Relaxed structures: Ba2ZrSnO6

One point defect at a time was put into Ba2ZrSnO6: Ba vacancy; Ba interstitial; Cu interstitial. The perfect cell has 30 atoms. Its lattice was held, and the atoms relaxed.

Ba2ZrSnO6 (I4/m), relaxed in PBE (VASP):
{"group": "I4/m", "cell": {"a": 5.94, "c": 8.4}, "sites": [["Ba", "4d", 0, 0.5, 0.25], ["O", "4e", 0, 0, 0.2504], ["O", "8h", 0.2466, 0.7475, 0.5], ["Sn", "2b", 0, 0, 0.5], ["Zr", "2a", 0, 0, 0]]}

A neutral Ba vacancy in Ba2ZrSnO6 (I4/m), 30-atom cell, spin-polarized, relaxed in PBE (VASP):
{"group": "I-4", "cell": {"a": 5.94, "c": 25.2}, "sites": [["Ba", "2d", 0, 0.5, 0.75], ["Ba", "4f", 0, 0.5, 0.0874], ["Ba", "4f", 0, 0.5, 0.5836], ["O", "4e", 0, 0, 0.0834], ["O", "4e", 0, 0, 0.2496], ["O", "4e", 0, 0, 0.4171], ["O", "8g", 0.2427, 0.2565, 0.8366], ["O", "8g", 0.2427, 0.7435, 0.8366], ["O", "8g", 0.2493, 0.25, 0.5], ["Sn", "2b", 0, 0, 0.5], ["Sn", "4e", 0, 0, 0.1681], ["Zr", "2a", 0, 0, 0], ["Zr", "4e", 0, 0, 0.3301]]}

A neutral Ba interstitial in Ba2ZrSnO6 (I4/m), 30-atom cell, relaxed in PBE (VASP):
{"group": "P-1", "cell": {"a": 5.94, "b": 5.94, "c": 13.281, "alpha": 102.92, "beta": 102.92, "gamma": 90.0}, "sites": [["Ba", "1g", 0, 0.5, 0.5], ["Ba", "2i", 0.0856, 0.5739, 0.1601], ["Ba", "2i", 0.329, 0.8265, 0.5032], ["Ba", "2i", 0.4224, 0.9326, 0.8419], ["O", "2i", 0.0751, 0.1014, 0.6715], ["O", "2i", 0.0982, 0.6339, 0.7121], ["O", "2i", 0.1199, 0.0313, 0.1565], ["O", "2i", 0.24, 0.741, 0.9817], ["O", "2i", 0.2508, 0.2488, 0.0003], ["O", "2i", 0.2689, 0.2052, 0.4798], ["O", "2i", 0.404, 0.407, 0.327], ["O", "2i", 0.427, 0.9024, 0.3289], ["O", "2i", 0.4426, 0.3998, 0.8394], ["Sn", "1a", 0, 0, 0], ["Sn", "2i", 0.3355, 0.3564, 0.6811], ["Zr", "1e", 0.5, 0.5, 0], ["Zr", "2i", 0.1582, 0.1454, 0.3147]]}

A neutral Cu interstitial in Ba2ZrSnO6 (I4/m), 30-atom cell, spin-polarized, relaxed in PBE (VASP):
31
Lattice="-5.9397 0 0 0 -5.9397 0 -2.9698 2.9698 12.5999" pbc="T T T"
O -5.964 -0.118 2.085
Ba -5.905 -3.005 2.159
O -2.831 -2.832 2.156
Ba -2.865 -0.1 2.38
O -4.368 -4.528 4.144
O -1.397 -4.474 4.179
Zr -2.909 -3.012 4.189
O -4.425 -1.547 4.213
Sn -5.878 -0.048 4.159
O -1.444 -1.493 4.272
Ba -5.882 -3.015 6.199
O -5.87 -0.021 6.208
O -2.9 -2.991 6.256
Ba -2.912 -0.045 6.266
O -4.414 1.477 8.193
Sn -2.908 -3.018 8.305
O -7.338 -1.558 8.321
O -4.367 -1.504 8.285
Zr -5.879 -0.042 8.276
O -7.394 1.423 8.251
Ba -5.835 -3.07 10.085
Ba -2.935 -0.035 10.306
O -5.801 0.138 10.308
O -2.994 -3.088 10.38
O -4.914 -2.257 12.532
Cu -6.702 -1.897 12.532
O -8.35 -1.157 12.532
Sn -5.885 0.33 12.532
O -4.016 1.021 12.532
O -7.117 1.967 12.532
Zr -3.121 2.86 12.532
